Relaxed structures: SnGeSi

In SnGeSi, every Sn atom was replaced by C or Pb. Each began in the structure of SnGeSi, and the atoms and the lattice relaxed within its symmetry.

SnGeSi (Imma), relaxed in PBEsol (VASP):
{"group": "Imma", "cell": {"a": 4.105, "b": 4.18, "c": 17.773}, "sites": [["Ge", "4e", 0, 0.25, 0.9613], ["Si", "4e", 0, 0.25, 0.6138], ["Sn", "4e", 0, 0.25, 0.3017]]}

CGeSi (Imma), unstable to distortion according to a learned potential, relaxed in PBEsol (VASP):
{"group": "Imma", "cell": {"a": 3.138, "b": 3.711, "c": 15.116}, "sites": [["C", "4e", 0, 0.25, 0.4747], ["Ge", "4e", 0, 0.25, 0.8126], ["Si", "4e", 0, 0.25, 0.0923]]}

PbGeSi (Imma), held on the lattice of SnGeSi, relaxed in PBEsol (VASP):
{"group": "Imma", "cell": {"a": 4.105, "b": 4.18, "c": 17.773}, "sites": [["Ge", "4e", 0, 0.25, 0.5369], ["Pb", "4e", 0, 0.25, 0.1936], ["Si", "4e", 0, 0.25, 0.8924]]}
